Relaxed structures: Y3GaSi3

One point defect at a time was put into Y3GaSi3: Si vacancy (9-fold site); Si vacancy (7-fold site); Ga-on-Si antisite (3-fold site). The perfect cell has 35 atoms. Its lattice was held, and the atoms relaxed.

A neutral Si vacancy (9-fold site) in Y3GaSi3 (Imm2), 35-atom cell, relaxed in r2SCAN:
34
Lattice="7.7769 -4.2424 0 3.8884 8.4849 0 -5.8326 -2.1212 8.9062" pbc="T T T"
Y 0 0 0.009
Y 3.851 -0.017 0.009
Y 7.834 -0.021 0.013
Y 3.832 4.263 0.013
Y 7.815 4.259 0.009
Si 5.833 -2.079 0.658
Si 1.96 2.113 0.715
Si 9.706 2.13 0.715
Si 5.833 6.321 0.658
Si 4.023 2.118 1.988
Si 7.643 2.124 1.988
Si 3.888 -2.121 2.096
Si -0.023 2.11 2.1
Si 3.911 6.375 2.1
Y 5.827 -4.263 3.221
Y 1.95 0.02 3.221
Y 5.825 -0.017 3.25
Y 1.944 4.242 3.195
Y 5.84 4.26 3.25
Ga 3.867 2.131 4.412
Ga 7.798 2.112 4.412
Ga 0.002 -2.118 4.475
Ga 3.888 -2.121 4.477
Ga -0.002 2.118 4.475
Si -1.949 -2.115 5.932
Si 1.949 -2.118 5.942
Si -1.949 2.118 5.942
Si 1.949 2.115 5.932
Si 5.833 2.121 5.874
Y 3.885 -4.256 6.609
Y 0 0 6.57
Y 3.892 0.014 6.609
Y 0.001 4.24 6.599
Y 3.887 4.244 6.599

A neutral Si vacancy (9-fold site) in Y3GaSi3 (Imm2), 35-atom cell, relaxed in PBEsol:
34
Lattice="7.7289 -4.1744 0 3.8645 8.3489 0 -5.7967 -2.0872 8.8411" pbc="T T T"
Y 0 0 0.005
Y 3.839 -0.016 0.004
Y 7.781 -0.025 0.011
Y 3.812 4.199 0.011
Y 7.754 4.19 0.004
Si 5.798 -2.055 0.641
Si 5.795 6.23 0.641
Si 1.96 2.076 0.707
Si 9.633 2.098 0.707
Si 4.043 2.086 1.962
Si 7.55 2.089 1.962
Si 3.864 -2.087 2.078
Si -0.017 2.073 2.082
Si 3.881 6.276 2.082
Y 5.785 -4.192 3.187
Y 1.944 0.018 3.187
Y 5.794 -0.031 3.229
Y 1.932 4.174 3.163
Y 5.799 4.205 3.229
Ga -0.002 -2.074 4.445
Ga 3.864 -2.087 4.448
Ga 0.002 2.074 4.445
Ga 3.843 2.095 4.374
Ga 7.75 2.08 4.374
Si 5.797 2.087 5.842
Si -1.937 -2.078 5.902
Si 1.935 -2.083 5.912
Si -1.935 2.083 5.912
Si 1.937 2.078 5.902
Y 3.856 -4.188 6.567
Y 0 0 6.55
Y 3.873 0.014 6.567
Y 0.002 4.174 6.551
Y 3.862 4.175 6.551

A neutral Si vacancy (7-fold site) in Y3GaSi3 (Imm2), 35-atom cell, relaxed in r2SCAN:
34
Lattice="7.7769 -4.2424 0 3.8884 8.4849 0 -5.8326 -2.1212 8.9062" pbc="T T T"
Y 0 0 0.05
Si 5.827 -2.126 0.633
Si 1.949 2.121 0.641
Si 9.716 2.121 0.641
Si 5.838 6.368 0.633
Si 5.833 2.121 0.694
Si 3.888 -2.121 2.079
Si 0 2.117 2.08
Si 3.864 2.129 2.14
Si 7.802 2.113 2.14
Si 3.889 6.368 2.08
Y 5.812 -4.267 3.231
Y 1.965 0.024 3.231
Y 5.826 -0.031 3.151
Y 5.839 4.273 3.151
Y 1.944 4.242 3.257
Ga 0.012 -2.094 4.456
Ga 3.888 -2.121 4.456
Ga -0.012 2.094 4.456
Ga 4.133 2.136 4.567
Ga 7.532 2.106 4.567
Si -1.982 -2.12 5.858
Si 1.947 -2.131 5.929
Si -1.947 2.131 5.929
Si 1.982 2.12 5.858
Y 3.892 -4.241 6.575
Y 0 0 6.587
Y 3.885 -0.002 6.575
Y 0.04 4.216 6.578
Y 3.849 4.269 6.578
Y -1.951 -2.111 8.896
Y 1.951 -2.122 8.903
Y -1.951 2.122 8.903
Y 1.951 2.111 8.896

A neutral Si vacancy (7-fold site) in Y3GaSi3 (Imm2), 35-atom cell, relaxed in PBEsol:
34
Lattice="7.7289 -4.1744 0 3.8645 8.3489 0 -5.7967 -2.0872 8.8411" pbc="T T T"
Y 0 0 0.029
Y 7.736 0 0.001
Y 3.857 4.174 0.001
Si 5.793 -2.094 0.614
Si 1.938 2.084 0.629
Si 9.656 2.09 0.629
Si 5.8 6.268 0.614
Si 5.797 2.087 0.68
Si 3.864 -2.087 2.058
Si 0.001 2.075 2.061
Si 3.844 2.095 2.132
Si 7.749 2.08 2.132
Si 3.863 6.274 2.061
Y 5.794 -0.044 3.107
Y 5.799 4.218 3.107
Y 5.773 -4.194 3.2
Y 1.956 0.019 3.2
Y 1.932 4.174 3.23
Ga 0.008 -2.057 4.425
Ga 3.864 -2.087 4.425
Ga -0.008 2.057 4.425
Ga 4.157 2.1 4.551
Ga 7.436 2.074 4.551
Si -1.984 -2.082 5.822
Si 1.984 2.082 5.822
Si 1.934 -2.088 5.902
Si -1.934 2.088 5.902
Y 3.86 -4.168 6.537
Y 0 0 6.547
Y 3.869 -0.006 6.537
Y 0.042 4.14 6.535
Y 3.823 4.209 6.535
Y -1.935 -2.076 8.828
Y 1.935 2.076 8.828

A neutral Ga-on-Si antisite (3-fold site) in Y3GaSi3 (Imm2), 35-atom cell, relaxed in r2SCAN:
35
Lattice="7.7769 -4.2424 0 3.8884 8.4849 0 -5.8326 -2.1212 8.9062" pbc="T T T"
Y 7.778 4.245 0.003
Y 3.887 8.482 0.003
Si 5.832 -2.12 0.656
Si 1.931 2.122 0.653
Si 5.846 2.121 0.653
Si 9.722 2.12 0.656
Si 5.833 6.364 0.654
Si 3.888 -2.104 2.089
Si 0.002 2.119 2.083
Ga 3.888 2.121 2.101
Si 7.775 2.123 2.083
Si 3.889 6.346 2.089
Y 5.833 -4.242 3.216
Y 1.931 -0.022 3.226
Y 5.845 -0.02 3.226
Y 1.932 4.262 3.226
Y 5.846 4.264 3.226
Ga 0.001 -2.124 4.467
Ga 3.888 -2.118 4.467
Ga 0.012 2.119 4.461
Ga 3.888 2.121 4.481
Ga 7.765 2.124 4.461
Si -1.948 -2.12 5.914
Si 1.944 -2.121 5.927
Si -1.94 2.12 5.914
Si 1.948 2.118 5.929
Si 5.829 2.124 5.929
Y 3.887 -4.242 6.587
Y 0.002 0 6.587
Y 3.895 -0.002 6.599
Y 0 4.242 6.592
Y 3.882 4.244 6.599
Y -1.945 -2.132 8.886
Y 1.944 -2.121 8.9
Y -1.944 2.132 8.886

A neutral Ga-on-Si antisite (3-fold site) in Y3GaSi3 (Imm2), 35-atom cell, relaxed in PBEsol:
35
Lattice="7.7289 -4.1744 0 3.8645 8.3489 0 -5.7967 -2.0872 8.8411" pbc="T T T"
Y 7.73 4.178 0.003
Y 3.863 8.346 0.003
Si 5.797 -2.086 0.641
Si 1.921 2.087 0.634
Si 5.808 2.087 0.634
Si 9.661 2.086 0.641
Si 5.797 6.262 0.64
Si 3.865 -2.068 2.072
Si 0.004 2.085 2.067
Ga 3.864 2.087 2.084
Si 7.725 2.089 2.067
Si 3.864 6.242 2.072
Y 5.797 -4.174 3.185
Y 1.917 -0.022 3.197
Y 5.811 -0.019 3.198
Y 1.918 4.194 3.198
Y 5.812 4.196 3.197
Ga 0 -2.089 4.435
Ga 3.864 -2.085 4.435
Ga 0.013 2.085 4.43
Ga 3.864 2.087 4.448
Ga 7.716 2.089 4.43
Si -1.936 -2.087 5.883
Si 1.932 -2.087 5.896
Si -1.928 2.087 5.883
Si 1.936 2.085 5.901
Si 5.793 2.09 5.901
Y 3.863 -4.174 6.544
Y 0.001 0 6.544
Y 0 4.174 6.549
Y 3.87 -0.001 6.555
Y 3.859 4.176 6.555
Y -1.932 -2.097 8.819
Y 1.932 -2.087 8.834
Y -1.932 2.097 8.819
